Relaxed structures: NbFe2Al

In NbFe2Al, one Nb atom in 8 was replaced by Mo, Ta or W. All runs used one cell of 32 atoms, in which the atoms and the lattice relaxed.

Mo substituting for Nb in NbFe2Al (Fm-3m), 1 in 8, spin-polarized, relaxed in PBE (VASP):
{"group": "Fm-3m", "cell": {"a": 11.796}, "sites": [["Al", "8c", 0.25, 0.25, 0.25], ["Al", "24e", 0, 0, 0.2499], ["Fe", "32f", 0.1234, 0.1234, 0.1234], ["Fe", "32f", 0.1251, 0.1251, 0.3749], ["Mo", "4a", 0, 0, 0], ["Nb", "4b", 0, 0, 0.5], ["Nb", "24d", 0, 0.25, 0.25]]}

Ta substituting for Nb in NbFe2Al (Fm-3m), 1 in 8, relaxed in PBE (VASP):
{"group": "Fm-3m", "cell": {"a": 11.815}, "sites": [["Al", "8c", 0.25, 0.25, 0.25], ["Al", "24e", 0, 0, 0.2499], ["Fe", "32f", 0.125, 0.125, 0.125], ["Fe", "32f", 0.125, 0.125, 0.375], ["Nb", "4b", 0, 0, 0.5], ["Nb", "24d", 0, 0.25, 0.25], ["Ta", "4a", 0, 0, 0]]}

W substituting for Nb in NbFe2Al (Fm-3m), 1 in 8, spin-polarized, relaxed in PBE (VASP):
{"group": "Fm-3m", "cell": {"a": 11.797}, "sites": [["Al", "8c", 0.25, 0.25, 0.25], ["Al", "24e", 0, 0, 0.2499], ["Fe", "32f", 0.1234, 0.1234, 0.1234], ["Fe", "32f", 0.1251, 0.1251, 0.3749], ["Nb", "4b", 0, 0, 0.5], ["Nb", "24d", 0, 0.25, 0.25], ["W", "4a", 0, 0, 0]]}
